Relaxed structures: CdZn3Se3Te

In CdZn3Se3Te, every Cd atom was replaced by Mg, Hg or Pb. Each began in the structure of CdZn3Se3Te, and the atoms and the lattice relaxed within its symmetry.

MgZn3Se3Te (Imm2), relaxed in PBEsol (VASP):
{"group": "Imm2", "cell": {"a": 8.22, "b": 8.269, "c": 11.649}, "sites": [["Mg", "2b", 0, 0.5, 0.4894], ["Mg", "2b", 0, 0.5, 0.9669], ["Se", "4c", 0.2434, 0, 0.118], ["Se", "4d", 0, 0.2366, 0.8579], ["Se", "4d", 0, 0.2438, 0.3611], ["Te", "4c", 0.2485, 0, 0.6154], ["Zn", "2a", 0, 0, 0.4798], ["Zn", "2a", 0, 0, 0.9914], ["Zn", "8e", 0.2478, 0.2417, 0.2419]]}

MgZn3Se3Te (Imm2), relaxed in r2SCAN (VASP):
{"group": "Imm2", "cell": {"a": 8.263, "b": 8.299, "c": 11.702}, "sites": [["Mg", "2b", 0, 0.5, 0.0146], ["Mg", "2b", 0, 0.5, 0.4938], ["Se", "4c", 0.244, 0, 0.8662], ["Se", "4d", 0, 0.239, 0.1249], ["Se", "4d", 0, 0.2449, 0.6222], ["Te", "4c", 0.248, 0, 0.3682], ["Zn", "2a", 0, 0, 0.5044], ["Zn", "2a", 0, 0, 0.9929], ["Zn", "8e", 0.2479, 0.2415, 0.7415]]}

HgZn3Se3Te (Imm2), relaxed in PBEsol (VASP):
{"group": "Imm2", "cell": {"a": 8.302, "b": 8.313, "c": 11.726}, "sites": [["Hg", "2a", 0, 0, 0.0211], ["Hg", "2a", 0, 0, 0.5105], ["Se", "4c", 0.237, 0.5, 0.881], ["Se", "4d", 0, 0.2605, 0.6436], ["Se", "4d", 0, 0.2641, 0.1439], ["Te", "4c", 0.238, 0.5, 0.3813], ["Zn", "2b", 0, 0.5, 0.0122], ["Zn", "2b", 0, 0.5, 0.524], ["Zn", "8e", 0.2497, 0.2599, 0.7581]]}

HgZn3Se3Te (Imm2), relaxed in r2SCAN (VASP):
{"group": "Imm2", "cell": {"a": 8.352, "b": 8.365, "c": 11.797}, "sites": [["Hg", "2a", 0, 0, 0.5061], ["Hg", "2a", 0, 0, 0.9955], ["Se", "4c", 0.2367, 0.5, 0.1359], ["Se", "4d", 0, 0.2611, 0.3728], ["Se", "4d", 0, 0.2644, 0.8726], ["Te", "4c", 0.2382, 0.5, 0.6351], ["Zn", "2b", 0, 0.5, 0.0045], ["Zn", "2b", 0, 0.5, 0.4926], ["Zn", "8e", 0.2497, 0.2598, 0.2585]]}

PbZn3Se3Te (Imm2), relaxed in PBEsol (VASP):
{"group": "Imm2", "cell": {"a": 8.158, "b": 9.503, "c": 10.739}, "sites": [["Pb", "2a", 0, 0, 0.457], ["Pb", "2a", 0, 0, 0.9384], ["Se", "4c", 0.2477, 0, 0.6448], ["Se", "4d", 0, 0.295, 0.8768], ["Se", "4d", 0, 0.2953, 0.381], ["Te", "4c", 0.2353, 0, 0.1485], ["Zn", "2b", 0, 0.5, 0.0172], ["Zn", "2b", 0, 0.5, 0.5156], ["Zn", "8e", 0.2486, 0.2613, 0.2587]]}

PbZn3Se3Te (Imm2), relaxed in r2SCAN (VASP):
{"group": "Imm2", "cell": {"a": 8.204, "b": 9.462, "c": 11.093}, "sites": [["Pb", "2a", 0, 0, 0.0743], ["Pb", "2a", 0, 0, 0.5477], ["Se", "4c", 0.2498, 0.5, 0.8688], ["Se", "4d", 0, 0.2925, 0.6396], ["Se", "4d", 0, 0.2969, 0.1394], ["Te", "4c", 0.2401, 0, 0.8736], ["Zn", "2b", 0, 0.5, 0.5095], ["Zn", "2b", 0, 0.5, 0.9973], ["Zn", "8e", 0.2496, 0.2571, 0.7571]]}

PbZn3Se3Te (Imm2), held on the lattice of CdZn3Se3Te, relaxed in HSE06 (VASP):
{"group": "Imm2", "cell": {"a": 8.369, "b": 8.388, "c": 11.837}, "sites": [["Pb", "2a", 0, 0, 0.5109], ["Pb", "2a", 0, 0, 0.9595], ["Se", "4c", 0.2248, 0.5, 0.1505], ["Se", "4d", 0, 0.2751, 0.3724], ["Se", "4d", 0, 0.3039, 0.8596], ["Te", "4c", 0.2497, 0, 0.1335], ["Zn", "2b", 0, 0.5, 0.0165], ["Zn", "2b", 0, 0.5, 0.5028], ["Zn", "8e", 0.2453, 0.2536, 0.2609]]}

PbZn3Se3Te (Imm2), held on the lattice of CdZn3Se3Te, relaxed in PBEsol (VASP):
{"group": "Imm2", "cell": {"a": 8.279, "b": 8.303, "c": 11.711}, "sites": [["Pb", "2a", 0, 0, 0.5103], ["Pb", "2a", 0, 0, 0.9516], ["Se", "4c", 0.2257, 0.5, 0.1523], ["Se", "4d", 0, 0.2777, 0.3731], ["Se", "4d", 0, 0.31, 0.858], ["Te", "4c", 0.2447, 0, 0.1321], ["Zn", "2b", 0, 0.5, 0.0201], ["Zn", "2b", 0, 0.5, 0.5066], ["Zn", "8e", 0.2446, 0.2527, 0.2614]]}

PbZn3Se3Te (Imm2), held on the lattice of CdZn3Se3Te, relaxed in r2SCAN (VASP):
{"group": "Imm2", "cell": {"a": 8.33, "b": 8.357, "c": 11.784}, "sites": [["Pb", "2a", 0, 0, 0.0607], ["Pb", "2a", 0, 0, 0.5063], ["Se", "4c", 0.2252, 0.5, 0.865], ["Se", "4d", 0, 0.2766, 0.6444], ["Se", "4d", 0, 0.3063, 0.157], ["Te", "4c", 0.248, 0, 0.8837], ["Zn", "2b", 0, 0.5, 0.5126], ["Zn", "2b", 0, 0.5, 0.9984], ["Zn", "8e", 0.2453, 0.2531, 0.7555]]}
